Computed properties of Co3Ni3Cd2C2 (P4mm)

Co3Ni3Cd2C2 was built from Co3Ni3Cd2C2 (Pmmm; itself made from MgCNi3 by substitution) by rearranging the Co and Ni atoms into a pattern of space group P4mm.

PBE: plane-wave DFT (Quantum ESPRESSO), gave the structure
MACE-MPA-0: machine-learned potential, relaxed for itself
r2SCAN: meta-GGA DFT (VASP), at the PBE geometry
LDA: plane-wave DFT (VASP), relaxed for itself

Computing times, on virtual CPUs of a shared server
Method | k-points | One run
PBE (Quantum ESPRESSO) | 8×8×4 | 5.6 min on 8 CPUs
LDA (VASP) | 8×8×4 | not given
r2SCAN (VASP) | 8×8×4 | not given
MACE-MPA-0 | n/a | under 1 s on 1 CPU
One run is the wall time to compute the 10-atom cell from scratch, at fixed geometry with those k-points, plus any analysis of its bands, orbitals and charges, which differs between methods.

The density of states is a broadened average over interpolated bands, and can be 20% or more from the value at the Fermi level itself. The formation energy's elemental references include diamond-cubic C. The spins were started parallel, and another order may lie lower.

Property | PBE | MACE-MPA-0 | r2SCAN | LDA
Formation energy (eV/atom) | 0.064 | 0.087 | n/a | −0.026
Spin moment per atom (μB) | 0.06 | n/a | 0.44 | 0.00
Volume per atom (Å³) | 11.34 | 11.38 | n/a | 10.63
Bulk modulus (GPa) | n/a | 169 | n/a | n/a
Density of states at E_F (states/eV per atom) | 0.75 | n/a | 0.56 | 0.71

It has no band gap in PBE, and the states at the Fermi level are mainly Co d and Ni d.

At 0 K, MACE-MPA-0 finds no imaginary vibration in a supercell of 40 atoms. In PBE another ordering, of space group Pmmm, lies 5 meV/atom lower.

The crystal is tetragonal (P4mm). Its primitive cell in extended XYZ format, in Å:
10
Lattice="3.8406 0 0 0 3.8406 0 0 0 7.6883" pbc="T T T"
C 1.92 1.92 1.932
C 1.92 1.92 5.754
Co 1.92 0 1.978
Co 1.92 1.92 3.88
Co 0 1.92 1.978
Ni 1.92 0 5.747
Ni 1.92 1.92 7.671
Ni 0 1.92 5.747
Cd 0 0 0.036
Cd 0 0 3.854